Relaxed structures: MoN

One point defect at a time was put into MoN: Mo vacancy (site 2 of 2); H interstitial; O interstitial. The perfect cell has 32 atoms. Its lattice was held, and the atoms relaxed.

A neutral Mo vacancy (site 2 of 2) in MoN (P63/mmc), 32-atom cell, relaxed in PBEsol (Quantum ESPRESSO):
{"group": "P-3m1", "cell": {"a": 5.66, "c": 11.287}, "sites": [["Mo", "1a", 0, 0, 0], ["Mo", "2c", 0, 0, 0.2581], ["Mo", "3e", 0, 0.5, 0], ["Mo", "3f", 0, 0.5, 0.5], ["Mo", "6i", 0.0047, 0.5024, 0.2518], ["N", "2d", "1/3", "2/3", 0.6269], ["N", "2d", "1/3", "2/3", 0.8693], ["N", "6i", 0.1664, 0.3327, 0.1305], ["N", "6i", 0.1681, 0.3362, 0.3715]]}

A neutral H interstitial in MoN (P63/mmc), 32-atom cell, relaxed in PBEsol (Quantum ESPRESSO):
{"group": "P3m1", "cell": {"a": 5.66, "c": 11.287}, "sites": [["H", "1a", 0, 0, 0.5472], ["Mo", "1b", "1/3", "2/3", 0.0011], ["Mo", "1b", "1/3", "2/3", 0.2511], ["Mo", "1b", "1/3", "2/3", 0.5012], ["Mo", "1b", "1/3", "2/3", 0.7544], ["Mo", "3d", 0.3335, 0.1668, 0.2485], ["Mo", "3d", 0.3337, 0.1669, 0.7507], ["Mo", "3d", 0.3342, 0.1671, 0.0001], ["Mo", "3d", 0.3446, 0.1723, 0.4988], ["N", "1a", 0, 0, 0.1275], ["N", "1a", 0, 0, 0.3644], ["N", "1c", "2/3", "1/3", 0.6294], ["N", "1c", "2/3", "1/3", 0.8709], ["N", "3d", 0.001, 0.5005, 0.1295], ["N", "3d", 0.1658, 0.3317, 0.8728], ["N", "3d", 0.1716, 0.3431, 0.6341], ["N", "3d", 0.5003, 0.0006, 0.3712]]}

A neutral O interstitial in MoN (P63/mmc), 32-atom cell, relaxed in PBEsol (Quantum ESPRESSO):
{"group": "P3m1", "cell": {"a": 5.66, "c": 11.287}, "sites": [["Mo", "1b", "1/3", "2/3", 0.0053], ["Mo", "1b", "1/3", "2/3", 0.2511], ["Mo", "1b", "1/3", "2/3", 0.5097], ["Mo", "1b", "1/3", "2/3", 0.7713], ["Mo", "3d", 0.3342, 0.1671, 0.242], ["Mo", "3d", 0.3351, 0.1675, 0.7499], ["Mo", "3d", 0.3378, 0.1689, 0.9982], ["Mo", "3d", 0.3539, 0.177, 0.4841], ["N", "1a", 0, 0, 0.1216], ["N", "1a", 0, 0, 0.3551], ["N", "1c", "2/3", "1/3", 0.6276], ["N", "1c", "2/3", "1/3", 0.8673], ["N", "3d", 0.0019, 0.5009, 0.1277], ["N", "3d", 0.1621, 0.3241, 0.8773], ["N", "3d", 0.1888, 0.3775, 0.651], ["N", "3d", 0.5007, 0.0014, 0.3686], ["O", "1a", 0, 0, 0.5589]]}
